Relaxed structures: ZnTe

Films of ZnTe with (10-10) faces were cut to different thicknesses. Each has the bulk's composition, and bare surfaces. The in-plane lattice was held at the bulk's, and all atoms relaxed.

The (10-10) surface of ZnTe (P63mc), 5.0 Å film, relaxed in PBEsol (GPAW):
16
Lattice="4.2779 0 0 0 20.9989 0 0 0 16.7136" pbc="T T F"
Te 2.139 13.044 6.195
Te 2.139 2.761 6.502
Zn 2.139 10.677 6.925
Te 0 16.427 6.998
Te 0 9.194 7.43
Zn 2.139 0.682 7.661
Zn 0 13.8 7.666
Zn 2.139 17.411 7.885
Zn 0 6.912 8.829
Zn 2.139 3.301 9.048
Zn 0 11.181 9.053
Te 2.139 19.694 9.283
Te 2.139 5.928 9.716
Zn 0 0.177 9.789
Te 0 13.26 10.211
Te 0 2.545 10.519

The (10-10) surface of ZnTe (P63mc), 8.7 Å film, relaxed in PBEsol (GPAW):
28
Lattice="4.2779 0 0 0 20.9989 0 0 0 20.4272" pbc="T T F"
Te 2.139 13.199 6.235
Te 2.139 2.758 6.349
Zn 2.139 10.87 7.05
Te 0 16.618 7.347
Zn 2.139 0.64 7.451
Te 0 9.496 7.55
Zn 0 14.009 7.559
Zn 0 7.107 8.48
Zn 2.139 17.13 8.662
Zn 2.139 3.204 8.872
Te 2.139 5.918 9.177
Te 2.139 19.868 9.203
Zn 0 10.472 10.077
Te 0 13.079 10.084
Te 0 2.579 10.343
Zn 0 20.971 10.35
Te 2.139 9.369 11.224
Te 2.139 16.417 11.25
Zn 2.139 13.704 11.555
Zn 2.139 6.631 11.766
Zn 0 17.607 11.947
Zn 0 3.51 12.869
Te 0 19.995 12.877
Zn 2.139 11.139 12.977
Te 0 6.118 13.08
Zn 2.139 0.371 13.378
Te 2.139 13.258 14.078
Te 2.139 2.7 14.193

The (10-10) surface of ZnTe (P63mc), 12.4 Å film, relaxed in PBEsol (GPAW):
40
Lattice="4.2779 0 0 0 20.9989 0 0 0 24.1408" pbc="T T F"
Te 2.139 13.235 6.242
Te 2.139 2.76 6.29
Zn 2.139 10.916 7.077
Zn 2.139 0.633 7.388
Te 0 16.651 7.417
Zn 0 14.058 7.557
Te 0 9.576 7.652
Zn 0 7.15 8.422
Zn 2.139 17.145 8.75
Zn 2.139 3.235 8.799
Te 2.139 5.946 9.098
Te 2.139 19.888 9.159
Te 0 13.116 10.092
Te 0 2.573 10.241
Zn 0 10.517 10.2
Zn 0 20.952 10.311
Te 2.139 16.538 11.337
Te 2.139 9.542 11.369
Zn 2.139 13.898 11.403
Zn 2.139 6.911 11.598
Zn 0 17.411 12.543
Zn 0 3.398 12.738
Te 0 6.038 12.804
Te 0 20.042 12.772
Zn 2.139 10.453 13.83
Zn 2.139 0.017 13.941
Te 2.139 13.072 13.899
Te 2.139 2.617 14.049
Te 0 9.389 14.982
Te 0 16.445 15.043
Zn 0 13.734 15.342
Zn 0 6.645 15.391
Zn 2.139 17.65 15.719
Te 2.139 20.076 16.489
Zn 2.139 3.558 16.584
Te 2.139 6.152 16.724
Zn 0 11.133 16.752
Zn 0 0.416 17.064
Te 0 2.735 17.899
Te 0 13.26 17.851
